Relaxed structures: CdZn5O6

In CdZn5O6, a fraction x of the Zn atoms was replaced by Mg. Every composition used one cell of 12 atoms with 5 of these sites, and the atoms and the lattice relaxed.

CdMg5O6 (R3), relaxed in PBEsol (VASP):
{"group": "R3", "cell": {"a": 5.781, "c": 15.574}, "sites": [["Cd", "3a", 0, 0, 0.1625], ["Mg", "3a", 0, 0, 0.4963], ["Mg", "3a", 0, 0, 0.8358], ["Mg", "9b", 0.0064, 0.3388, 0.3319], ["O", "3a", 0, 0, 0.3041], ["O", "3a", 0, 0, 0.6245], ["O", "3a", 0, 0, 0.9649], ["O", "9b", 0.0318, 0.3379, 0.4589]]}
